Relaxed structures: MoReS2Te2

One point defect at a time was put into MoReS2Te2: Mo vacancy; Re vacancy; Te interstitial. The perfect cell has 24 atoms. Its lattice was held, and the atoms relaxed.

A neutral Mo vacancy in MoReS2Te2 (Imm2), 24-atom cell, relaxed in r2SCAN (VASP):
23
Lattice="-7.0234 0 0 0 -7.3505 0 0 0 10.3123" pbc="T T T"
Mo 0 -1.457 0.968
S -5.253 -0.029 1.236
S -1.77 -0.029 1.236
Te -5.223 -3.699 1.422
Te -1.801 -3.699 1.422
Te 0 -5.264 3.628
Te 0 -1.804 3.843
S -3.512 -5.486 3.855
S -3.512 -1.746 3.867
Re -4.886 -3.607 4.176
Re -2.137 -3.607 4.176
Mo -3.512 -5.046 6.147
Mo -3.512 -2.249 6.16
Te -5.259 -7.326 6.509
Te -1.765 -7.326 6.509
S -5.368 -3.656 6.477
S -1.655 -3.656 6.477
Te -3.512 -5.643 9.003
S 0 -1.952 8.985
Te -3.512 -1.832 8.973
S 0 -5.623 9.078
Re -5.664 -0.089 9.306
Re -1.359 -0.089 9.306

A neutral Mo vacancy in MoReS2Te2 (Imm2), 24-atom cell, relaxed in PBEsol (VASP):
23
Lattice="-6.9659 0 0 0 -7.2304 0 0 0 10.1648" pbc="T T T"
Mo 0 -1.438 0.961
S -5.218 -7.214 1.252
S -1.747 -7.214 1.252
Te -5.189 -3.65 1.368
Te -1.777 -3.65 1.368
Te 0 -5.247 3.622
S -3.483 -5.441 3.778
Te 0 -1.784 3.791
S -3.483 -1.71 3.778
Re -4.853 -3.57 4.105
Re -2.113 -3.57 4.105
Mo -3.483 -4.982 6.064
Mo -3.483 -2.204 6.071
Te -5.221 -7.202 6.399
Te -1.744 -7.202 6.399
S -5.339 -3.598 6.398
S -1.627 -3.598 6.398
S 0 -1.932 8.836
Te -3.483 -5.525 8.877
Te -3.483 -1.802 8.856
S 0 -5.473 8.981
Re -5.616 -0.073 9.174
Re -1.35 -0.073 9.174

A neutral Re vacancy in MoReS2Te2 (Imm2), 24-atom cell, relaxed in r2SCAN (VASP):
23
Lattice="-7.0234 0 0 0 -7.3505 0 0 0 10.3123" pbc="T T T"
Mo -0.09 -5.946 0.958
Mo -0.09 -1.405 0.958
Te -1.882 -3.675 1.349
S -5.253 0 1.293
S -1.931 0 1.267
Te -5.442 -3.675 1.549
Te -6.962 -5.409 3.704
Te -6.962 -1.942 3.704
S -3.503 -5.45 3.902
S -3.503 -1.9 3.902
Re -2.1 -3.675 4.179
Mo -3.411 -5.056 6.158
Mo -3.411 -2.295 6.158
S -5.217 -3.675 6.417
S -1.561 -3.675 6.459
Te -1.679 0 6.496
Te -5.153 0 6.561
Te -3.54 -5.575 9.028
S -0.021 -5.478 8.973
S -0.021 -1.872 8.973
Te -3.54 -1.775 9.028
Re -5.683 0 9.305
Re -1.412 0 9.278

A neutral Re vacancy in MoReS2Te2 (Imm2), 24-atom cell, relaxed in PBEsol (VASP):
23
Lattice="-6.9659 0 0 0 -7.2304 0 0 0 10.1648" pbc="T T T"
Mo -0.067 -5.834 0.962
Mo -0.067 -1.396 0.962
Te -1.838 -3.615 1.324
S -5.176 0 1.297
S -1.91 0 1.285
Te -5.354 -3.615 1.485
Te -6.898 -5.344 3.692
Te -6.898 -1.887 3.692
S -3.518 -5.359 3.809
S -3.518 -1.871 3.809
Re -2.077 -3.615 4.119
Mo -3.398 -4.983 6.063
Mo -3.398 -2.247 6.063
S -5.214 -3.615 6.297
S -1.548 -3.615 6.39
Te -5.129 0 6.445
Te -1.678 0 6.396
S -0.019 -5.361 8.832
S -0.019 -1.869 8.832
Te -3.513 -5.469 8.905
Te -3.513 -1.761 8.905
Re -5.628 0 9.172
Re -1.398 0 9.153

A neutral Te interstitial in MoReS2Te2 (Imm2), 24-atom cell, relaxed in r2SCAN (VASP):
25
Lattice="-7.0234 0 0 0 -7.3505 0 0 0 10.3123" pbc="T T T"
Mo -0.029 -1.329 0.998
Mo -0.061 -5.882 1.088
S -5.2 -7.271 1.272
S -1.906 -7.309 1.296
Te -1.775 -3.635 1.46
Te -5.211 -3.5 1.572
S -3.538 -5.585 3.832
Te -0.034 -5.521 3.9
S -3.537 -1.856 3.935
Te -0.037 -1.914 3.897
Re -4.91 -3.732 4.228
Re -2.156 -3.728 4.207
Mo -3.528 -5.184 6.151
Mo -3.549 -2.404 6.21
Te -1.904 -0.197 6.43
S -5.399 -3.796 6.498
S -1.685 -3.762 6.506
Te -5.188 -0.155 6.462
S -0.186 -6 7.864
Te -3.433 -5.569 8.949
S -0.048 -1.801 8.973
Te -3.574 -1.778 9.068
Re -5.691 -7.273 9.237
Re -1.436 -0.011 9.303
Te -6.221 -4.466 9.384

A neutral Te interstitial in MoReS2Te2 (Imm2), 24-atom cell, relaxed in PBEsol (VASP):
25
Lattice="-6.9659 0 0 0 -7.2304 0 0 0 10.1648" pbc="T T T"
Mo -0.024 -1.325 0.985
Mo -0.047 -5.777 1.072
S -5.13 -7.157 1.266
S -1.899 -7.188 1.305
Te -1.761 -3.574 1.42
Te -5.158 -3.45 1.548
S -3.507 -5.525 3.76
Te -0.034 -1.871 3.844
Te -0.031 -5.451 3.853
S -3.508 -1.801 3.873
Re -4.873 -3.677 4.176
Re -2.134 -3.671 4.152
Mo -3.499 -5.119 6.077
Mo -3.522 -2.361 6.142
Te -5.162 -0.152 6.348
Te -1.879 -0.192 6.316
S -5.375 -3.743 6.433
S -1.654 -3.706 6.443
S -0.193 -5.886 7.711
Te -3.41 -5.461 8.836
S -0.062 -1.784 8.804
Te -3.547 -1.76 8.949
Re -5.65 -7.155 9.11
Te -6.169 -4.341 9.225
Re -1.429 0 9.174
